Crystal record: Hf2ZrTi5N4 (Amm2)

Hf2ZrTi5N4 was built from Zr3Ti5N4 (Amm2; itself made from Ti2N by substitution) by replacing 66.7% of the Zr by Hf in an ordered pattern.

We optimised the atoms and lattice with plane-wave PBEsol in Quantum ESPRESSO, keeping the symmetry. For comparison we relaxed it with the machine-learned potential PET-OMat-S.

Computing times, on virtual CPUs of a shared server
Method | k-points | One run
PBEsol (Quantum ESPRESSO) | 6×7×7 | 2.9 min on 8 CPUs
PET-OMat-S | n/a | under 1 s on 1 CPU
One run is the wall time to compute the 12-atom cell from scratch, at fixed geometry with those k-points, plus any analysis of its bands, orbitals and charges, which differs between methods.

The density of states is a broadened average over interpolated bands, and can be 20% or more from the value at the Fermi level itself.

Property | Method and value
Formation energy (eV/atom) | PBEsol gives −1.430, PET-OMat-S gives −1.315
Volume per atom (Å³) | PBEsol gives 13.26, PET-OMat-S gives 13.69
Bulk modulus (GPa) | PET-OMat-S gives 189
Density of states within 0.4 eV of E_F (states/eV per atom) | PBEsol gives 0.50

It has no band gap in PBEsol.

At 0 K, PET-OMat-S finds no imaginary vibration in a supercell of 48 atoms.

The crystal is orthorhombic (Amm2). Its primitive cell in POSCAR format:
Hf2ZrTi5N4
1.0
6.1975 0 0
0 3.4734 3.6961
0 -3.4734 3.6961
N Ti Zr Hf
4 5 1 2
Direct
0.2576 0.4927 0.4927
0 0.0021 0.0021
0.7424 0.4927 0.4927
0.5 0.0082 0.0082
0.2536 0.8004 0.2001
0.2536 0.2001 0.8004
0.7464 0.8004 0.2001
0.7464 0.2001 0.8004
0.5 0.2951 0.2951
0 0.7071 0.7071
0 0.293 0.293
0.5 0.7082 0.7082